Crystal record: Sn2Ge3S5 (C2/m)

Sn2Ge3S5 was modelled from Sn2Ge3Te5 (C2/m; itself made from GeTe by substitution) by replacing Te by S.

Structure relaxed by PBE in the program GPAW. Relaxed separately: the machine-learned potential PET-OMat-S.

Computing times, on virtual CPUs of a shared server
Method | k-points | One run
PBE (GPAW) | 7×7×7 | 5.4 min on 8 CPUs
rSCAN (VASP) | 7×7×7 | not given
HSE06 (VASP) | 4×4×4 | not given
PET-OMat-S | n/a | under 1 s on 1 CPU
One run is the wall time to compute the 10-atom cell from scratch, at fixed geometry with those k-points, plus any analysis of its bands, orbitals and charges, which differs between methods.

A machine-learned potential finds that this structure, once disturbed, distorts and gains at least 36 meV per atom. The formation energy's elemental references include the S8 molecule.

The crystal is monoclinic (C2/m). Its primitive cell in extended XYZ format, in Å:
10
Lattice="0 -3.9519 0 -6.637 1.9759 -0.0362 -1.8705 1.9759 -8.4295" pbc="T T T"
Ge -4.834 0 -0.966
Ge -3.674 0 -7.5
Ge -4.254 1.976 -4.233
Sn -7.261 0 -6
Sn -1.247 0 -2.466
S -3.167 -1.976 -1.709
S 0 0 0
S -5.341 1.976 -6.757
S -2.593 0 -5.149
S -5.915 0 -3.317

Sn has 6 S at 2.76 to 3.00 Å; Ge has 6 S at 2.59 to 2.97 Å.

Property | Method and value
Formation energy (eV/atom) | PBE gives −0.287, PET-OMat-S gives −0.284
Volume per atom (Å³) | PBE gives 22.08, PET-OMat-S gives 22.21
Bulk modulus (GPa) | PET-OMat-S gives 46

It has no band gap in PBE. Local-orbital vdW-DF in the program SIESTA disagrees on the formation energy, giving −0.541 eV/atom.

At 0 K, PET-OMat-S finds it unstable, with imaginary vibration at the zone centre (down to 95i cm⁻¹).